Relaxed structures: In3GaN2As2

One point defect at a time was put into In3GaN2As2: In-on-Ga antisite; In vacancy (next to 1 N); H interstitial. The perfect cell has 48 atoms. Its lattice was held, and the atoms relaxed.

A neutral In-on-Ga antisite in In3GaN2As2 (Cm), 48-atom cell, relaxed in r2SCAN:
48
Lattice="5.0932 5.7747 6.6804 5.0932 -5.7747 6.6804 7.2901 -5.7747 -6.6272" pbc="T T T"
N 6.806 -3.85 -3.515
In 7.064 -5.775 -2.361
As 9.53 -5.775 -1.691
As 9.588 -1.912 -1.715
In 9.912 -7.708 -0.089
In 9.912 -3.842 -0.089
In 3.698 -1.946 -0.13
As 6.275 -2.045 0.131
As 6.303 -5.775 0.233
As 0.222 0 0.18
As 12.491 -7.704 0.27
As 12.491 -3.846 0.27
Ga 13.151 -9.62 1.622
Ga 13.15 -5.775 1.611
Ga 6.96 -3.863 1.612
Ga 13.151 -1.929 1.622
In 6.958 0 1.56
N 8.928 -7.701 1.839
N 8.928 -3.848 1.839
N 2.736 -1.937 1.802
N 9.117 0 1.834
In 9.744 -5.775 2.67
In 9.767 -1.939 2.694
In 3.463 0 2.673
In 9.767 1.939 2.694
N 11.884 -5.775 3.15
N 5.679 -3.846 3.135
N 11.899 -1.925 3.165
N 5.553 0 3.242
In 12.205 -7.697 4.281
In 6.008 -5.775 4.265
In 12.205 -3.853 4.281
In 5.916 -1.926 4.316
In 5.916 1.926 4.316
As 8.497 -5.775 4.924
As 8.421 -1.908 4.904
As 8.421 1.908 4.904
As 14.681 -3.863 4.966
In 15.144 -5.775 6.581
In 8.791 -3.829 6.55
In 8.825 0 6.558
As 11.368 -3.73 6.812
Ga 12.053 -1.911 8.293
N 7.829 -3.838 8.482
N 7.828 0 8.477
In 8.63 -1.918 9.332
In 8.63 1.918 9.332
N 10.772 -1.929 9.816

A neutral In-on-Ga antisite in In3GaN2As2 (Cm), 48-atom cell, relaxed in PBEsol:
48
Lattice="5.083 5.7452 6.6791 5.083 -5.7452 6.6791 7.2634 -5.7452 -6.6168" pbc="T T T"
N 6.781 -3.831 -3.507
In 7.039 -5.745 -2.357
As 9.5 -5.745 -1.68
As 9.558 -1.9 -1.704
In 9.88 -7.669 -0.074
In 9.88 -3.821 -0.074
In 3.681 -1.936 -0.121
As 6.256 -2.039 0.125
As 6.292 -5.745 0.23
As 0.233 0 0.169
As 12.456 -7.665 0.27
As 12.456 -3.826 0.27
Ga 13.113 -9.57 1.632
Ga 13.114 -5.745 1.619
Ga 6.942 -3.843 1.618
Ga 13.113 -1.92 1.632
In 6.936 0 1.554
N 2.729 -1.928 1.81
N 9.087 0 1.845
N 8.904 -7.663 1.851
N 8.904 -3.828 1.851
In 9.722 -5.745 2.674
In 9.741 -1.929 2.702
In 3.457 0 2.672
In 9.741 1.929 2.702
N 5.663 -3.825 3.137
N 11.851 -5.745 3.154
N 11.864 -1.914 3.172
N 5.54 0 3.237
In 12.17 -7.656 4.283
In 5.993 -5.745 4.26
In 12.17 -3.834 4.283
In 5.898 -1.915 4.312
In 5.898 1.915 4.312
As 8.477 -5.745 4.928
As 8.397 -1.897 4.909
As 8.397 1.897 4.909
As 14.641 -3.845 4.975
In 15.108 -5.745 6.598
In 8.764 -3.809 6.558
In 8.806 0 6.568
As 11.339 -3.706 6.804
Ga 12.025 -1.902 8.297
N 7.812 -3.818 8.489
N 7.812 0 8.483
In 8.614 -1.908 9.331
In 8.614 1.908 9.331
N 10.746 -1.92 9.816

A neutral In vacancy (next to 1 N) in In3GaN2As2 (Cm), 48-atom cell, spin-polarized, relaxed in r2SCAN:
47
Lattice="5.0932 5.7747 6.6804 5.0932 -5.7747 6.6804 7.2901 -5.7747 -6.6272" pbc="T T T"
As 7.389 -5.775 -6.461
N 6.75 -3.866 -3.536
In 7.005 -5.775 -2.304
As 9.597 -1.978 -1.751
As 9.537 -5.775 -1.713
In 3.735 -2.128 -0.125
In 9.957 -7.705 -0.012
In 9.957 -3.844 -0.012
As 6.314 -1.98 0.158
Ga 6.889 0 1.509
Ga 13.135 -9.617 1.632
Ga 6.96 -3.905 1.567
Ga 13.135 -1.933 1.632
Ga 13.234 -5.775 1.661
N 8.862 0 1.745
N 2.729 -1.959 1.781
N 8.922 -7.712 1.896
N 8.922 -3.838 1.896
In 3.508 0 2.603
In 9.711 -5.775 2.738
In 9.66 -1.871 2.727
In 9.66 1.871 2.727
N 11.863 -5.775 3.14
N 5.734 -3.824 3.139
N 11.843 -1.909 3.145
N 5.644 0 3.058
In 6.074 -1.88 4.237
In 6.074 1.88 4.237
In 12.186 -7.707 4.264
In 6.004 -5.775 4.267
In 12.186 -3.843 4.264
As 14.69 -3.797 4.929
As 8.477 -5.775 5.02
As 8.55 -1.312 5.061
As 8.55 1.312 5.061
In 15.001 -5.775 6.554
In 8.828 -3.647 6.555
As 11.408 -3.794 6.838
As 5.242 -1.907 6.835
As 5.242 1.907 6.835
As 11.206 0 6.916
Ga 12.053 -1.87 8.248
N 7.822 -3.816 8.461
N 7.807 0 8.627
In 8.68 -1.84 9.257
In 8.68 1.84 9.257
N 10.827 -1.951 9.819

A neutral In vacancy (next to 1 N) in In3GaN2As2 (Cm), 48-atom cell, spin-polarized, relaxed in PBEsol:
47
Lattice="5.083 5.7452 6.6791 5.083 -5.7452 6.6791 7.2634 -5.7452 -6.6168" pbc="T T T"
As 7.369 -5.745 -6.457
N 6.721 -3.845 -3.529
In 6.96 -5.745 -2.284
As 9.494 -5.745 -1.706
As 9.571 -1.962 -1.749
In 3.713 -2.107 -0.121
In 9.932 -7.668 -0.002
In 9.932 -3.822 -0.002
As 6.299 -1.978 0.151
Ga 6.878 0 1.526
Ga 13.099 -9.568 1.648
Ga 6.937 -3.915 1.565
Ga 13.099 -1.922 1.648
Ga 13.196 -5.745 1.663
N 2.728 -1.945 1.792
N 8.839 0 1.767
N 8.888 -7.661 1.895
N 8.888 -3.829 1.895
In 3.511 0 2.618
In 9.688 -5.745 2.736
In 9.624 -1.873 2.746
In 9.624 1.873 2.746
N 11.83 -5.745 3.14
N 5.72 -3.811 3.134
N 5.642 0 3.066
N 11.804 -1.901 3.15
In 6.092 -1.879 4.236
In 6.092 1.879 4.236
In 12.152 -7.667 4.261
In 5.986 -5.745 4.268
In 12.152 -3.823 4.261
As 14.654 -3.783 4.93
As 8.458 -5.745 5.018
As 8.558 -1.314 5.099
As 8.558 1.314 5.099
In 14.964 -5.745 6.577
In 8.797 -3.638 6.558
As 11.382 -3.767 6.83
As 5.242 -1.9 6.821
As 5.242 1.9 6.821
As 11.039 0 6.889
Ga 12.02 -1.83 8.244
N 7.811 -3.8 8.471
N 7.798 0 8.607
In 8.669 -1.833 9.248
In 8.669 1.833 9.248
N 10.803 -1.934 9.813

A neutral H interstitial in In3GaN2As2 (Cm), 48-atom cell, relaxed in r2SCAN:
49
Lattice="5.0932 5.7747 6.6804 5.0932 -5.7747 6.6804 7.2901 -5.7747 -6.6272" pbc="T T T"
As 7.387 -5.791 -6.477
N 6.758 -3.867 -3.598
In 7.101 -5.644 -2.387
In 7.111 -2.11 -2.354
As 9.582 -5.803 -1.717
As 9.593 -1.974 -1.717
In 9.932 -7.756 -0.114
In 9.966 -3.889 -0.081
In 3.739 -1.93 -0.126
As 6.353 -5.792 0.207
As 6.323 -1.94 0.209
As 12.539 -3.874 0.284
Ga 13.202 -5.88 1.495
Ga 13.137 -9.655 1.562
Ga 6.958 -3.865 1.579
Ga 13.159 -1.907 1.596
Ga 6.956 -0.029 1.595
N 8.932 -7.712 1.811
N 8.94 -3.867 1.828
N 2.738 -1.924 1.794
N 8.913 -0.005 1.813
In 3.53 -0.002 2.644
In 9.715 -5.803 2.67
In 9.703 -1.922 2.653
In 9.692 1.911 2.661
N 11.889 -6.129 2.995
N 5.658 -3.868 3.098
N 11.856 -1.729 3.109
N 5.677 -0.007 3.113
H 12.147 -5.416 3.686
In 5.973 -1.948 4.214
In 5.967 -5.768 4.272
In 5.978 1.913 4.289
In 12.111 -3.189 4.65
As 8.47 -5.785 4.923
As 14.554 -3.909 4.907
As 8.463 -1.922 4.909
As 8.476 1.914 4.935
In 8.758 -3.848 6.535
In 8.874 -0.016 6.545
In 14.981 -5.798 6.57
As 5.227 -1.996 6.769
As 11.317 -3.829 7.045
Ga 12.051 -1.907 8.331
N 7.806 -3.867 8.472
N 7.853 -0.047 8.454
In 8.637 -1.956 9.324
In 8.598 1.907 9.306
N 10.771 -1.915 9.842

A neutral H interstitial in In3GaN2As2 (Cm), 48-atom cell, relaxed in PBEsol:
49
Lattice="5.083 5.7452 6.6791 5.083 -5.7452 6.6791 7.2634 -5.7452 -6.6168" pbc="T T T"
As 7.361 -5.763 -6.474
N 6.732 -3.837 -3.594
In 7.08 -5.604 -2.387
In 7.092 -2.088 -2.351
As 9.554 -5.783 -1.708
As 9.572 -1.973 -1.707
In 9.891 -7.737 -0.11
In 9.937 -3.88 -0.067
In 3.727 -1.922 -0.115
As 6.347 -5.768 0.197
As 6.309 -1.934 0.203
As 12.509 -3.854 0.279
Ga 13.164 -5.852 1.498
Ga 13.096 -9.603 1.569
Ga 6.942 -3.849 1.583
Ga 13.122 -1.9 1.607
Ga 6.939 -0.035 1.599
N 8.912 -7.673 1.82
N 8.918 -3.85 1.841
N 2.732 -1.915 1.803
N 8.89 -0.005 1.826
In 3.524 -0.001 2.642
In 9.703 -5.774 2.676
In 9.678 -1.914 2.656
In 9.666 1.902 2.67
N 11.866 -6.082 3.006
N 5.64 -3.851 3.097
N 11.819 -1.715 3.112
N 5.66 -0.005 3.112
H 12.14 -5.353 3.693
In 5.955 -1.938 4.207
In 5.947 -5.739 4.272
In 5.96 1.903 4.286
In 12.061 -3.131 4.688
As 8.447 -5.762 4.922
As 14.487 -3.912 4.903
As 8.44 -1.907 4.912
As 8.453 1.901 4.941
In 8.717 -3.83 6.536
In 14.939 -5.775 6.585
In 8.86 -0.016 6.556
As 5.214 -1.989 6.752
As 11.269 -3.812 7.059
Ga 12.027 -1.897 8.341
N 7.785 -3.848 8.476
N 7.838 -0.049 8.457
In 8.622 -1.949 9.319
In 8.579 1.896 9.306
N 10.745 -1.905 9.844
